Trigonal Fe4Te7S from first principles

This crystal was built from FeTe2 (Pnnm) by relaxing it anew from the pyrite structure, then replacing 12.5% of the Te by S in an ordered pattern.

GPAW relaxed the cell in PBE, with GPAW's PBE PAW data sets, plane waves to 550 eV, Gaussian smearing of 0.1 eV. A copy was also relaxed with the machine-learned potential PET-OMat-S.

Computing times, on virtual CPUs of a shared server
Method | k-points | One run
PBE (GPAW) | 5×5×5 | 2.8 min on 2 CPUs
PET-OMat-S | n/a | under 1 s on 1 CPU
One run is the wall time to compute the 12-atom cell from scratch, at fixed geometry with those k-points, plus any analysis of its bands, orbitals and charges, which differs between methods.

The density of states is a broadened average over interpolated bands, and can be 20% or more from the value at the Fermi level itself. The properties listed below are for a state with no moment on Fe. The formation energy's elemental references include the S8 molecule.

The crystal is trigonal, R3 (No. 146, hexagonal axes), with a = 8.703 Å, c = 10.796 Å. Its sites are Fe 3a (0, 0, 0.5016), 9b (0.3218, 0.1614, 0.1650); S 3a (0, 0, 0.1259); Te 9b (0.0803, 0.6594, 0.2902), 3a (0, 0, 0.8761), 9b (0.0919, 0.4132, 0.0435).

At 0 K, PET-OMat-S finds no imaginary vibration at the zone centre. Its PBE energy of mixing from FeTe2 and FeS2 in the Pa-3 structure is +57 meV/atom.

Property | Method and value
Formation energy (eV/atom) | PBE gives −0.138, PET-OMat-S gives −0.135
Volume per atom (Å³) | PBE gives 19.67, PET-OMat-S gives 19.79
Bulk modulus (GPa) | PET-OMat-S gives 103
Density of states within 0.4 eV of E_F (states/eV per atom) | PBE gives 0.36

It has no band gap in PBE, and the states at the Fermi level are mainly Fe d.